Relaxed structures: Zn6S5Se

In Zn6S5Se, every Zn atom was replaced by Mg, Cd or Hg. Each began in the structure of Zn6S5Se, and the atoms and the lattice relaxed within its symmetry.

Zn6S5Se (P3m1), relaxed in LDA (Quantum ESPRESSO):
{"group": "P3m1", "cell": {"a": 3.772, "c": 18.532}, "sites": [["S", "1a", 0, 0, 0.4559], ["S", "1b", "1/3", "2/3", 0.1276], ["S", "1b", "1/3", "2/3", 0.6206], ["S", "1c", "2/3", "1/3", 0.2918], ["S", "1c", "2/3", "1/3", 0.963], ["Se", "1a", 0, 0, 0.7905], ["Zn", "1a", 0, 0, 0.332], ["Zn", "1a", 0, 0, 0.6607], ["Zn", "1b", "1/3", "2/3", 0.0035], ["Zn", "1b", "1/3", "2/3", 0.4964], ["Zn", "1c", "2/3", "1/3", 0.168], ["Zn", "1c", "2/3", "1/3", 0.84]]}

Mg6S5Se (P3m1), relaxed in LDA (Quantum ESPRESSO):
{"group": "P3m1", "cell": {"a": 3.995, "c": 19.451}, "sites": [["Mg", "1a", 0, 0, 0.3318], ["Mg", "1a", 0, 0, 0.6595], ["Mg", "1b", "1/3", "2/3", 0.0039], ["Mg", "1b", "1/3", "2/3", 0.4963], ["Mg", "1c", "2/3", "1/3", 0.1672], ["Mg", "1c", "2/3", "1/3", 0.8394], ["S", "1a", 0, 0, 0.4565], ["S", "1b", "1/3", "2/3", 0.1283], ["S", "1b", "1/3", "2/3", 0.6207], ["S", "1c", "2/3", "1/3", 0.292], ["S", "1c", "2/3", "1/3", 0.9642], ["Se", "1a", 0, 0, 0.7903]]}

Cd6S5Se (P3m1), relaxed in LDA (Quantum ESPRESSO):
{"group": "P3m1", "cell": {"a": 4.108, "c": 20.124}, "sites": [["Cd", "1a", 0, 0, 0.332], ["Cd", "1a", 0, 0, 0.6607], ["Cd", "1b", "1/3", "2/3", 0.0034], ["Cd", "1b", "1/3", "2/3", 0.4965], ["Cd", "1c", "2/3", "1/3", 0.1677], ["Cd", "1c", "2/3", "1/3", 0.8395], ["S", "1a", 0, 0, 0.4563], ["S", "1b", "1/3", "2/3", 0.1278], ["S", "1b", "1/3", "2/3", 0.6208], ["S", "1c", "2/3", "1/3", 0.292], ["S", "1c", "2/3", "1/3", 0.9633], ["Se", "1a", 0, 0, 0.7901]]}

Hg6S5Se (P3m1), relaxed in LDA (Quantum ESPRESSO):
{"group": "P3m1", "cell": {"a": 4.144, "c": 20.324}, "sites": [["Hg", "1a", 0, 0, 0.3319], ["Hg", "1a", 0, 0, 0.6605], ["Hg", "1b", "1/3", "2/3", 0.0035], ["Hg", "1b", "1/3", "2/3", 0.4961], ["Hg", "1c", "2/3", "1/3", 0.1678], ["Hg", "1c", "2/3", "1/3", 0.8401], ["S", "1a", 0, 0, 0.4564], ["S", "1b", "1/3", "2/3", 0.1278], ["S", "1b", "1/3", "2/3", 0.6208], ["S", "1c", "2/3", "1/3", 0.2921], ["S", "1c", "2/3", "1/3", 0.9632], ["Se", "1a", 0, 0, 0.7898]]}
